ScTiAu4Al2 (P4/mmm)

ScTiAu4Al2 was derived from ScTiNi4Al2 (P4/mmm) by replacing Ni by Au.

The geometry is from r2SCAN (our DFT code, 500 eV cutoff) under symmetry constraints. Values from the hybrid HSE06 (our DFT code), PBEsol (our DFT code) and the machine-learned potential MACE-MPA-0 follow a separate relaxation.

Computing times, on virtual CPUs of a shared AMD EPYC server
Method | k-points | One run
r2SCAN (our DFT code) | 9×9×6 | 74 s on 1 CPU
r2SCAN (VASP) | 9×9×6 | not given
PBEsol (our DFT code) | 9×9×6 | 54 s on 1 CPU
r2SCAN+rVV10 (our DFT code) | 9×9×6 | 48 s on 2 CPUs
HSE06 (our DFT code) | 7×7×5 | 39 s on 6 CPUs
MACE-MPA-0 | n/a | under 1 s on 1 CPU
One run is the wall time to compute the 8-atom cell from scratch, at fixed geometry with those k-points, plus any analysis of its bands, orbitals and charges, which differs between methods.

HSE06 tends to make a metal's bands too wide and its moments too large, so a GGA is often nearer to measurement. The density of states is a broadened average over interpolated bands, and can be 20% or more from the value at the Fermi level itself.

Property | r2SCAN | HSE06 | PBEsol | MACE-MPA-0
Formation energy (eV/atom) | −0.616 | −0.609 | −0.619 | −0.574
Volume per atom (Å³) | 17.00 | 17.01 | 16.71 | 17.25
Bulk modulus (GPa) | n/a | 140 | 144 | 124
Density of states at E_F (states/eV per atom) | 0.32 | 0.25 | 0.34 | n/a
Highest phonon at Γ (cm⁻¹) | 270 | 279 | 272 | 244

It has no band gap in r2SCAN. It has none in HSE06 either.

At 0 K, r2SCAN finds no imaginary vibration at the zone centre, though MACE-MPA-0 finds a vibration that is very soft or unstable.

The crystal is tetragonal (P4/mmm). Its primitive cell in extended XYZ format, in Å:
8
Lattice="4.5401 0 0 0 4.5401 0 0 0 6.5962" pbc="T T T"
Al 0 0 3.298
Al 2.27 2.27 0
Sc 0 0 0
Ti 2.27 2.27 3.298
Au 0 2.27 1.71
Au 0 2.27 4.886
Au 2.27 0 1.71
Au 2.27 0 4.886